Tetragonal ScMnNS from first principles

This crystal was derived from ScNiNO (P4/mmm) by replacing O by S, then replacing Ni by Mn.

Method
The geometry is from r2SCAN (VASP, 520 eV cutoff) under symmetry constraints. Single-point runs followed with the hybrid HSE06 (VASP). Values from PBEsol (VASP) follow a separate relaxation.

Computing times, on virtual CPUs of a shared AMD EPYC server
Method | k-points | One run
r2SCAN (VASP) | 11×11×7 | not given
PBEsol (VASP) | 11×11×7 | not given
r2SCAN+SOC (VASP) | 11×11×7 | not given
mBEEF (VASP) | 11×11×7 | not given
HSE06 (VASP) | 10×10×6 | not given
PBEsol+DMFT (w2dynamics) | 18×18×12 | 5.7 min on 8 CPUs
One run is the wall time to compute the 4-atom cell from scratch, at fixed geometry with those k-points, plus any analysis of its bands, orbitals and charges, which differs between methods. HSE06 (VASP) takes its exact exchange from every second k-point along each axis. DMFT's k-points and times are for primitive cells, which can have fewer atoms, and one run covers its bands and all the iterations of its loop.

A machine-learned potential finds that this structure, once disturbed, distorts and gains at least 110 meV per atom. r2SCAN tends to overstate a metal's moments. The formation energy's elemental references include antiferromagnetic fcc Mn and the S8 molecule. Optical values are for the mean permittivity over polarisations, from direct transitions, broadened by 0.1 eV or more, and lack excitons, local fields and phonons. They have a k-mesh of their own (30×30×18), which can leave them a few per cent off. Free electrons have Gaussian fillings of 0.2 eV here, and an assumed damping of 0.1 eV. In tests on known metals, the reflectance of orange or red light was typically 5 points off, but up to 30 in coloured ones such as copper and gold. Where d or f shells are partly filled, semilocal DFT can put their empty levels several eV too low, or make an insulator a metal, and the spectrum is then far off. HSE06 tends to make a metal's bands too wide and its moments too large, so a GGA is often nearer to measurement. Bulk ScMnNS was computed with parallel spins. At its relaxed geometry under PBEsol, the lower of two antiparallel starts ends about 120 meV per magnetic atom higher, and no other order was tried. That test may not hold for r2SCAN, which finds much larger moments.

Structure
data_ScMnNS
_symmetry_space_group_name_H-M 'P4/mmm'
_symmetry_Int_Tables_number 123
_cell_length_a 3.333
_cell_length_b 3.333
_cell_length_c 5.072
_cell_angle_alpha 90
_cell_angle_beta 90
_cell_angle_gamma 90
loop_
_atom_site_label
_atom_site_fract_x
_atom_site_fract_y
_atom_site_fract_z
N1 0 0 0.5
S1 0.5 0.5 0
Sc1 0.5 0.5 0.5
Mn1 0 0 0

Properties
Property | Method and value
Formation energy (eV/atom) | r2SCAN gives −1.268, PBEsol gives −1.011
Spin moment per atom (μB) | r2SCAN gives 1.13, HSE06 gives 1.21, PBEsol gives 0.91
Volume per atom (Å³) | r2SCAN gives 14.09, PBEsol gives 13.04
Reflectance at 589 nm (%) | r2SCAN gives 23.8, PBEsol gives 32.9

It has no band gap in r2SCAN. It has none in HSE06 either. All-electron PBEsol in the program Elk has no result, as it failed a test of convergence. Dynamical mean-field theory (PBEsol+DMFT in w2dynamics; U = 6.8 eV and J = 0.76 eV on Mn d; a static U of 6 eV on N p and 3 eV on S p) describes the paramagnet at 600 K. Such results depend on U and J, and some true Mott insulators stay metals. The paramagnet is a bad metal, in which d electrons of Mn scatter too strongly to form quasiparticles, so it has no mass enhancement. It has unscreened d moments of up to 4.1 μB.

Stability
At 0 K, PBEsol finds it unstable, with imaginary vibration at the zone centre (down to 180i cm⁻¹).